Orthorhombic Ta2GeTe from first principles

The starting structure is that of NbP (I4_1md), with P replaced by equal parts of Ge and Te and Nb replaced by Ta in one ordered arrangement.

Structure relaxed by PBEsol in the program GPAW. Relaxed separately: the machine-learned potential PET-OMat-S.

Computing times, on virtual CPUs of a shared server
Method | k-points | One run
PBEsol (GPAW) | 11×11×11 | 2.9 min on 2 CPUs
PET-OMat-S | n/a | under 1 s on 1 CPU
One run is the wall time to compute the 4-atom cell from scratch, at fixed geometry with those k-points, plus any analysis of its bands, orbitals and charges, which differs between methods.

The density of states is a broadened average over interpolated bands, and can be 20% or more from the value at the Fermi level itself. The Fermi velocity is from interpolated bands, which at times puts it 10 to 20% too low.

Property | Method and value
Formation energy (eV/atom) | PBEsol gives −0.160, PET-OMat-S gives −0.037
Volume per atom (Å³) | PBEsol gives 18.95, PET-OMat-S gives 19.72
Bulk modulus (GPa) | PET-OMat-S gives 141
Density of states at E_F (states/eV per atom) | PBEsol gives 0.25
Mean Fermi velocity (10⁵ m/s) | PBEsol gives 3.7

It has no band gap in PBEsol, and the states at the Fermi level are mainly Ta d.

At 0 K, PET-OMat-S finds no imaginary vibration in a supercell of 32 atoms.

The crystal is orthorhombic (Imm2). Its primitive cell in POSCAR format:
Ta2GeTe
1.0
0 -3.5264 0
-3.6141 0 0
1.807 -1.7632 -5.9483
Ge Te Ta
1 1 2
Direct
0.3303 0.1697 0.3395
0.0835 0.9165 0.833
0.4883 0.5117 0.0235
0.7632 0.7368 0.4735